Relaxed structures: Cu4Cl3Br

A uniaxial stress strained Cu4Cl3Br along [1-100]. Positive strain is tensile. The atoms and the rest of the lattice relaxed, so that the only stress is the imposed one.

Cu4Cl3Br (P3m1), -1.2% uniaxial strain along [1-100], relaxed in PBEsol (Quantum ESPRESSO) (doubtful):
{"group": "Cm", "cell": {"a": 6.45, "b": 3.795, "c": 12.56, "beta": 90.01}, "sites": [["Br", "2a", 0.0025, 0, 0.2551], ["Cl", "2a", 0.0024, 0, 0.7512], ["Cl", "2a", 0.1641, 0.5, 0.5079], ["Cl", "2a", 0.1643, 0.5, 0.9938], ["Cu", "2a", 0.0012, 0, 0.4469], ["Cu", "2a", 0.0014, 0, 0.9331], ["Cu", "2a", 0.1653, 0.5, 0.6896], ["Cu", "2a", 0.1654, 0.5, 0.1723]]}

Cu4Cl3Br (P3m1), +1.2% uniaxial strain along [1-100], relaxed in PBEsol (Quantum ESPRESSO) (doubtful):
{"group": "Cm", "cell": {"a": 6.607, "b": 3.746, "c": 12.491, "beta": 90.02}, "sites": [["Br", "2a", 0.0021, 0, 0.2543], ["Cl", "2a", 0.0021, 0, 0.7504], ["Cl", "2a", 0.3312, 0, 0.5071], ["Cl", "2a", 0.3314, 0, 0.993], ["Cu", "2a", 0.0014, 0, 0.4478], ["Cu", "2a", 0.0016, 0, 0.934], ["Cu", "2a", 0.3317, 0, 0.6904], ["Cu", "2a", 0.3319, 0, 0.1729]]}

Cu4Cl3Br (P3m1), +2.4% uniaxial strain along [1-100], relaxed in PBEsol (Quantum ESPRESSO) (doubtful):
{"group": "Cm", "cell": {"a": 6.685, "b": 3.717, "c": 12.453, "beta": 90.03}, "sites": [["Br", "2a", 0.0043, 0, 0.2539], ["Cl", "2a", 0.0043, 0, 0.75], ["Cl", "2a", 0.3289, 0, 0.5067], ["Cl", "2a", 0.3293, 0, 0.9925], ["Cu", "2a", 0.0027, 0, 0.4482], ["Cu", "2a", 0.0031, 0, 0.9345], ["Cu", "2a", 0.3303, 0, 0.6909], ["Cu", "2a", 0.3305, 0, 0.1732]]}

Cu4Cl3Br (P3m1), +2.4% uniaxial strain along [1-100], other dimensions held, relaxed in PBEsol (Quantum ESPRESSO) (doubtful):
{"group": "Cm", "cell": {"a": 6.685, "b": 3.769, "c": 12.523, "beta": 90.0}, "sites": [["Br", "2a", 0.0027, 0, 0.2536], ["Cl", "2a", 0.0026, 0, 0.7501], ["Cl", "2a", 0.3306, 0, 0.5066], ["Cl", "2a", 0.3307, 0, 0.9927], ["Cu", "2a", 0.0019, 0, 0.448], ["Cu", "2a", 0.002, 0, 0.9346], ["Cu", "2a", 0.3313, 0, 0.6908], ["Cu", "2a", 0.3315, 0, 0.1735]]}
